Relaxed structures: In2Ge2O7

One point defect at a time was put into In2Ge2O7: Ge vacancy; O interstitial; Cu interstitial. The perfect cell has 44 atoms. Its lattice was held, and the atoms relaxed.

A neutral Ge vacancy in In2Ge2O7 (Fd-3m), 44-atom cell, spin-polarized, relaxed in r2SCAN:
{"group": "P2/m", "cell": {"a": 6.886, "b": 6.886, "c": 9.738, "beta": 90.0}, "sites": [["Ge", "1a", 0, 0, 0], ["Ge", "1d", 0.5, 0, 0], ["Ge", "1h", 0.5, 0.5, 0.5], ["Ge", "4o", 0.2457, 0.2522, 0.2494], ["In", "1b", 0, 0.5, 0], ["In", "1c", 0, 0, 0.5], ["In", "1e", 0.5, 0.5, 0], ["In", "1g", 0.5, 0, 0.5], ["In", "4o", 0.2572, 0.2532, 0.7492], ["O", "2m", 0.2426, 0, 0.3251], ["O", "2m", 0.2511, 0, 0.9228], ["O", "2m", 0.2616, 0, 0.6266], ["O", "2n", 0.2427, 0.5, 0.177], ["O", "2n", 0.2506, 0.5, 0.8832], ["O", "2n", 0.2721, 0.5, 0.6066], ["O", "4o", 0.0232, 0.269, 0.367], ["O", "4o", 0.0483, 0.2048, 0.1218], ["O", "4o", 0.4289, 0.2927, 0.384], ["O", "4o", 0.4541, 0.2055, 0.1274]]}

A neutral Ge vacancy in In2Ge2O7 (Fd-3m), 44-atom cell, spin-polarized, relaxed in PBE:
{"group": "P2/m", "cell": {"a": 6.982, "b": 6.982, "c": 9.874, "beta": 90.0}, "sites": [["Ge", "1a", 0, 0, 0], ["Ge", "1d", 0.5, 0, 0], ["Ge", "1h", 0.5, 0.5, 0.5], ["Ge", "4o", 0.2438, 0.2525, 0.2512], ["In", "1b", 0, 0.5, 0], ["In", "1c", 0, 0, 0.5], ["In", "1e", 0.5, 0.5, 0], ["In", "1g", 0.5, 0, 0.5], ["In", "4o", 0.2511, 0.2505, 0.7512], ["O", "2m", 0.2511, 0, 0.9222], ["O", "2m", 0.2564, 0, 0.3241], ["O", "2m", 0.2653, 0, 0.6271], ["O", "2n", 0.238, 0.5, 0.1773], ["O", "2n", 0.2494, 0.5, 0.8836], ["O", "2n", 0.2765, 0.5, 0.612], ["O", "4o", 0.0245, 0.2625, 0.3678], ["O", "4o", 0.0471, 0.2046, 0.1213], ["O", "4o", 0.4287, 0.2955, 0.3849], ["O", "4o", 0.4546, 0.2082, 0.1274]]}

A neutral Ge vacancy in In2Ge2O7 (Fd-3m), 44-atom cell, spin-polarized, relaxed in r2SCAN+D3(BJ):
{"group": "P2/m", "cell": {"a": 6.87, "b": 6.87, "c": 9.715, "beta": 90.0}, "sites": [["Ge", "1a", 0, 0, 0], ["Ge", "1d", 0.5, 0, 0], ["Ge", "1h", 0.5, 0.5, 0.5], ["Ge", "4o", 0.2458, 0.2523, 0.2494], ["In", "1b", 0, 0.5, 0], ["In", "1c", 0, 0, 0.5], ["In", "1e", 0.5, 0.5, 0], ["In", "1g", 0.5, 0, 0.5], ["In", "4o", 0.2568, 0.2533, 0.7491], ["O", "2m", 0.2424, 0, 0.3255], ["O", "2m", 0.251, 0, 0.9226], ["O", "2m", 0.261, 0, 0.6265], ["O", "2n", 0.2432, 0.5, 0.1766], ["O", "2n", 0.2506, 0.5, 0.8829], ["O", "2n", 0.2706, 0.5, 0.6055], ["O", "4o", 0.0237, 0.2701, 0.3675], ["O", "4o", 0.048, 0.2049, 0.122], ["O", "4o", 0.4302, 0.2927, 0.3835], ["O", "4o", 0.454, 0.2054, 0.1273]]}

A neutral O interstitial in In2Ge2O7 (Fd-3m), 44-atom cell, relaxed in r2SCAN:
45
Lattice="-4.8691 -4.8691 0 -4.8691 4.8691 0 0 0 -9.7382" pbc="T T T"
O -4.946 -2.871 -9.628
O -2.489 -2.374 -9.326
Ge -1.207 -1.201 -8.615
Ge -3.631 -3.627 -8.529
In -6.074 -1.167 -8.532
In -3.57 1.181 -8.55
O -9.681 -0.031 -7.843
O -5.251 2.409 -7.499
O -7.195 0.499 -7.377
O -7.312 -2.375 -7.326
O -2.366 -0.442 -7.342
O -4.382 -2.488 -7.215
O -4.782 -0.01 -6.94
In -3.879 3.678 -6.263
Ge -5.954 1.289 -6.238
In -6.137 -3.534 -6.055
Ge -3.57 -1.225 -6.101
O -7.101 2.507 -5.436
O -4.688 2.032 -5.036
O -7.78 0.027 -4.896
O -6.375 0.027 -4.896
O -2.922 0.027 -4.896
O -0.254 0.027 -4.896
O -4.688 -1.978 -4.756
O -7.101 -2.453 -4.356
Ge -3.57 1.279 -3.691
In -6.137 3.588 -3.737
Ge -5.954 -1.235 -3.554
In -3.879 -3.624 -3.529
O -4.782 0.064 -2.852
O -4.382 2.542 -2.577
O -2.443 -2.44 -2.467
O -2.366 0.496 -2.451
O -7.195 -0.445 -2.415
O -5.251 -2.355 -2.293
O -4.811 -4.784 -1.949
Ge -8.5 -1.188 -1.263
In -6.074 1.221 -1.26
Ge -6.077 -3.614 -1.178
In -3.57 -1.127 -1.243
O -2.489 2.428 -0.467
O -4.946 2.925 -0.164
O -7.738 0.027 -0.027
O -4.843 0.027 -0.027
O -1.987 0.027 -0.027

A neutral O interstitial in In2Ge2O7 (Fd-3m), 44-atom cell, relaxed in PBE:
45
Lattice="-4.9368 -4.9368 0 -4.9368 4.9368 0 0 0 -9.8736" pbc="T T T"
O -5.014 -2.906 -9.763
O -2.523 -2.406 -9.465
In -6.157 -1.183 -8.651
Ge -1.223 -1.216 -8.735
In -3.614 1.192 -8.665
Ge -3.682 -3.676 -8.65
O -9.813 -0.031 -7.944
O -5.315 2.446 -7.602
O -7.293 0.505 -7.484
O -7.411 -2.409 -7.424
O -2.401 -0.44 -7.447
O -4.452 -2.518 -7.319
O -4.85 -0.006 -7.042
In -3.933 3.731 -6.352
Ge -6.038 1.311 -6.329
Ge -3.621 -1.241 -6.189
In -6.223 -3.577 -6.128
O -7.202 2.546 -5.512
O -4.759 2.069 -5.103
O -7.891 0.027 -4.964
O -6.473 0.027 -4.964
O -2.959 0.027 -4.964
O -0.257 0.027 -4.964
O -4.759 -2.015 -4.825
O -7.202 -2.491 -4.416
In -6.223 3.632 -3.801
Ge -3.621 1.296 -3.739
In -3.933 -3.676 -3.577
Ge -6.038 -1.256 -3.6
O -4.85 0.061 -2.886
O -4.452 2.573 -2.609
O -2.475 -2.473 -2.505
O -2.401 0.494 -2.482
O -7.293 -0.45 -2.444
O -5.315 -2.391 -2.326
O -4.876 -4.851 -1.984
Ge -8.619 -1.206 -1.279
In -3.614 -1.138 -1.264
In -6.157 1.238 -1.277
Ge -6.159 -3.666 -1.193
O -2.523 2.461 -0.464
O -5.014 2.961 -0.165
O -7.837 0.027 -0.027
O -4.906 0.027 -0.027
O -2.017 0.027 -0.027

A neutral O interstitial in In2Ge2O7 (Fd-3m), 44-atom cell, relaxed in r2SCAN+D3(BJ):
45
Lattice="-4.8575 -4.8575 0 -4.8575 4.8575 0 0 0 -9.715" pbc="T T T"
O -4.933 -2.862 -9.607
O -2.482 -2.369 -9.304
Ge -1.205 -1.197 -8.593
Ge -3.622 -3.619 -8.509
In -6.058 -1.164 -8.511
In -3.563 1.182 -8.532
O -9.66 -0.029 -7.823
O -5.238 2.404 -7.481
O -7.18 0.496 -7.358
O -7.295 -2.37 -7.309
O -2.36 -0.44 -7.323
O -4.373 -2.481 -7.199
O -4.77 -0.009 -6.925
Ge -5.94 1.286 -6.223
In -3.868 3.668 -6.247
Ge -3.562 -1.222 -6.086
In -6.122 -3.529 -6.045
O -7.085 2.5 -5.42
O -4.677 2.028 -5.023
O -7.76 0.027 -4.885
O -6.356 0.027 -4.885
O -2.915 0.027 -4.885
O -0.251 0.027 -4.885
O -4.677 -1.974 -4.746
O -7.085 -2.446 -4.349
Ge -3.562 1.276 -3.683
In -6.122 3.583 -3.724
In -3.868 -3.614 -3.522
Ge -5.94 -1.232 -3.547
O -4.77 0.063 -2.844
O -4.373 2.535 -2.57
O -2.438 -2.434 -2.46
O -7.18 -0.442 -2.411
O -2.36 0.494 -2.446
O -5.238 -2.35 -2.288
O -4.802 -4.774 -1.946
Ge -8.48 -1.185 -1.26
In -6.058 1.218 -1.258
Ge -6.062 -3.606 -1.176
In -3.563 -1.128 -1.237
O -2.482 2.423 -0.465
O -4.933 2.916 -0.162
O -7.719 0.027 -0.027
O -4.832 0.027 -0.027
O -1.983 0.027 -0.027

A neutral Cu interstitial in In2Ge2O7 (Fd-3m), 44-atom cell, relaxed in r2SCAN:
45
Lattice="-4.8691 -4.8691 0 -4.8691 4.8691 0 0 0 -9.7382" pbc="T T T"
O -4.827 0.048 -9.652
O -1.951 0.107 -9.607
O -4.772 2.925 -9.618
O -2.334 -2.327 -9.297
Ge -3.565 -3.565 -8.653
In -3.584 1.296 -8.502
In -6.032 -1.171 -8.426
Ge -1.125 -1.124 -8.445
O -9.62 0.112 -7.866
O -4.281 -2.283 -7.42
O -7.142 0.584 -7.432
O -7.26 -2.398 -7.232
O -2.317 -0.405 -7.168
O -5.263 2.542 -7.178
O -4.751 0.108 -6.819
Ge -3.646 -1.177 -6.061
Cu -8.754 0.972 -6.111
Ge -6.037 1.214 -6.068
In -1.469 1.146 -5.86
In -3.715 3.393 -5.859
O -7.318 2.41 -5.333
O -4.921 -1.967 -4.916
O -6.824 -0.07 -4.937
O -2.967 -0.069 -4.718
O -4.93 1.895 -4.726
O -4.971 4.762 -4.692
O -2.5 2.361 -4.324
Ge -6.108 -1.235 -3.649
In -6.191 3.54 -3.568
Ge -3.721 1.147 -3.494
In -3.787 -3.765 -3.399
O -4.936 -0.059 -2.771
O -5.406 -2.528 -2.499
O -7.412 -0.527 -2.515
O -2.5 -2.493 -2.344
O -2.499 0.422 -2.296
O -4.455 2.38 -2.307
O -0.066 -0.055 -1.853
Ge -6.092 -3.624 -1.157
Ge -8.5 -1.213 -1.165
In -3.607 -1.166 -1.115
In -6.041 1.265 -1.12
O -7.236 -2.357 -0.403
O -4.781 -2.801 -0.087
O -7.678 0.1 -0.1

A neutral Cu interstitial in In2Ge2O7 (Fd-3m), 44-atom cell, relaxed in PBE:
45
Lattice="-4.9368 -4.9368 0 -4.9368 4.9368 0 0 0 -9.8736" pbc="T T T"
O -4.892 0.054 -9.783
O -4.835 2.966 -9.75
O -1.982 0.119 -9.732
O -2.363 -2.352 -9.436
Ge -3.608 -3.609 -8.788
Ge -1.135 -1.133 -8.559
In -3.634 1.323 -8.619
In -6.109 -1.186 -8.537
O -9.745 0.119 -7.98
O -4.345 -2.313 -7.526
O -7.234 0.586 -7.545
O -7.359 -2.434 -7.329
O -2.34 -0.408 -7.255
O -5.326 2.579 -7.273
O -4.812 0.109 -6.914
Cu -8.888 0.967 -6.244
Ge -6.124 1.226 -6.15
Ge -3.696 -1.202 -6.14
In -1.497 1.16 -5.933
In -3.764 3.43 -5.93
O -7.441 2.415 -5.396
O -4.993 -2.011 -4.98
O -6.927 -0.085 -5.013
O -2.999 -0.084 -4.773
O -5.007 1.928 -4.785
O -5.033 4.833 -4.757
O -2.541 2.384 -4.388
Ge -6.197 -1.255 -3.699
In -6.267 3.598 -3.603
In -3.838 -3.803 -3.458
Ge -3.78 1.155 -3.538
O -5.011 -0.062 -2.799
O -7.525 -0.528 -2.562
O -5.48 -2.566 -2.537
O -2.534 -2.523 -2.378
O -2.54 0.422 -2.32
O -4.526 2.412 -2.336
O -0.071 -0.055 -1.889
Ge -6.178 -3.67 -1.172
Ge -8.617 -1.224 -1.184
In -3.654 -1.176 -1.127
In -6.122 1.288 -1.134
O -7.334 -2.381 -0.401
O -4.845 -2.825 -0.092
O -7.774 0.111 -0.114

A neutral Cu interstitial in In2Ge2O7 (Fd-3m), 44-atom cell, relaxed in r2SCAN+D3(BJ):
45
Lattice="-4.8575 -4.8575 0 -4.8575 4.8575 0 0 0 -9.715" pbc="T T T"
O -4.815 0.045 -9.63
O -1.946 0.103 -9.587
O -4.76 2.914 -9.593
O -2.329 -2.326 -9.275
Ge -3.559 -3.559 -8.629
In -3.575 1.288 -8.481
In -6.023 -1.169 -8.41
Ge -1.124 -1.124 -8.426
O -9.601 0.111 -7.841
O -4.275 -2.275 -7.405
O -7.128 0.581 -7.411
O -7.244 -2.39 -7.216
O -2.315 -0.402 -7.155
O -5.254 2.537 -7.16
O -4.742 0.111 -6.804
Cu -8.73 0.979 -6.086
Ge -6.023 1.214 -6.051
Ge -3.639 -1.17 -6.048
In -1.463 1.146 -5.85
In -3.708 3.391 -5.85
O -7.299 2.411 -5.319
O -4.913 -1.959 -4.909
O -6.811 -0.064 -4.919
O -2.96 -0.066 -4.709
O -4.919 1.894 -4.713
O -4.962 4.75 -4.684
O -2.494 2.359 -4.313
Ge -6.092 -1.232 -3.639
In -6.177 3.536 -3.556
Ge -3.711 1.146 -3.488
In -3.77 -3.76 -3.396
O -4.921 -0.06 -2.764
O -5.387 -2.523 -2.495
O -7.388 -0.525 -2.502
O -2.493 -2.489 -2.338
O -2.489 0.419 -2.295
O -4.442 2.373 -2.3
O -0.064 -0.059 -1.85
Ge -6.076 -3.618 -1.156
Ge -8.48 -1.213 -1.16
In -3.601 -1.167 -1.116
In -6.027 1.258 -1.119
O -7.217 -2.354 -0.402
O -4.769 -2.798 -0.087
O -7.66 0.094 -0.094
